Relaxed structures: MgSiN2

In MgSiN2, one N atom in 14 (3-fold site) was replaced by C or O. All runs used one cell of 28 atoms, in which the atoms and the lattice relaxed.

C substituting for N (3-fold site) in MgSiN2 (R3m), 1 in 14, spin-polarized, relaxed in PBE (VASP):
{"group": "R3", "cell": {"a": 8.182, "c": 16.111}, "sites": [["C", "3a", 0, 0, 0.9408], ["Mg", "3a", 0, 0, 0.0753], ["Mg", "9b", 0.0482, 0.2377, 0.74], ["Mg", "9b", 0.1445, 0.7175, 0.0727], ["N", "3a", 0, 0, 0.4594], ["N", "9b", 0.0439, 0.2335, 0.6048], ["N", "9b", 0.0463, 0.239, 0.1279], ["N", "9b", 0.1403, 0.7154, 0.4593], ["N", "9b", 0.1441, 0.7119, 0.9382], ["Si", "3a", 0, 0, 0.5629], ["Si", "9b", 0.0478, 0.2378, 0.2308], ["Si", "9b", 0.146, 0.7142, 0.5636]]}

O substituting for N (3-fold site) in MgSiN2 (R3m), 1 in 14, spin-polarized, relaxed in PBE (VASP):
28
Lattice="-4.6103 -0.9086 5.2682 -3.0871 3.7015 -5.2688 -1.5398 -4.6545 -5.2898" pbc="T T T"
N -3.106 -1.861 -7.088
N -4.616 0.956 -7.069
N -6.182 -1.817 -6.984
Si -3.127 -1.835 -5.437
Si -4.57 0.983 -5.417
Si -6.179 -1.548 -5.349
N -4.557 -0.77 -4.755
N -3.149 -3.744 -4.734
N -7.792 -0.746 -4.743
N -3.038 1.885 -4.708
Mg -6.173 -3.73 -2.62
Mg -3.077 -3.702 -2.582
Mg -7.697 -0.927 -2.593
Mg -4.635 -0.934 -2.607
Mg -1.558 -0.926 -2.581
Mg -6.168 1.85 -2.516
Mg -3.128 1.837 -2.519
N -4.637 -2.751 -1.817
N -6.155 0.016 -1.763
N -3.112 0.005 -1.758
Si -4.671 -2.732 -0.163
Si -6.185 -0.089 -0.123
Si -3.077 -0.129 -0.119
N -6.233 -1.872 0.513
N -3.03 -1.887 0.536
O -4.633 0.305 0.641
N -4.63 -0.883 3.505
Si -4.629 -0.846 5.15
